Computed properties of TaNbHfN3 (Amm2)

This crystal was derived from TaNbVN3 (Amm2; itself made from NbN by substitution) by replacing V by Hf.

We optimised the atoms and lattice with plane-wave r2SCAN in VASP, keeping the symmetry. For comparison we relaxed it with the machine-learned potential SevenNet-0.

Computing times, on virtual CPUs of a shared server
Method | k-points | One run
r2SCAN (VASP) | 13×12×12 | not given
r2SCAN (GPAW) | 13×12×12 | 15 min on 8 CPUs
SCAN (VASP) | 13×12×12 | not given
SevenNet-0 | n/a | under 1 s on 1 CPU
One run is the wall time to compute the 6-atom cell from scratch, at fixed geometry with those k-points, plus any analysis of its bands, orbitals and charges, which differs between methods.

The density of states is a broadened average over interpolated bands, and can be 20% or more from the value at the Fermi level itself.

The crystal is orthorhombic (Amm2). Its primitive cell in JSON:
{"lattice_angstrom": [[-2.8817, 0.0, 0.0], [0.0, 2.9866, 0.0], [0.0, -1.4933, -7.7642]], "species": ["N", "N", "N", "Hf", "Nb", "Ta"], "fractional": [[0.0, 0.4472, 0.8943], [0.0, 0.1098, 0.2196], [0.0, 0.7768, 0.5536], [0.5, 0.8898, 0.7796], [0.5, 0.2201, 0.4401], [0.5, 0.5564, 0.1128]]}

At 0 K, SevenNet-0 finds no imaginary vibration in a supercell of 24 atoms.

Formation energy (eV/atom): r2SCAN gives −1.423, SevenNet-0 gives −1.171
Volume per atom (Å³): r2SCAN gives 11.14, SevenNet-0 gives 11.35
Bulk modulus (GPa): SevenNet-0 gives 292
Density of states at E_F (states/eV per atom): r2SCAN gives 0.42

It has no band gap in r2SCAN, and the states at the Fermi level are mainly Nb d, Hf d and Ta d.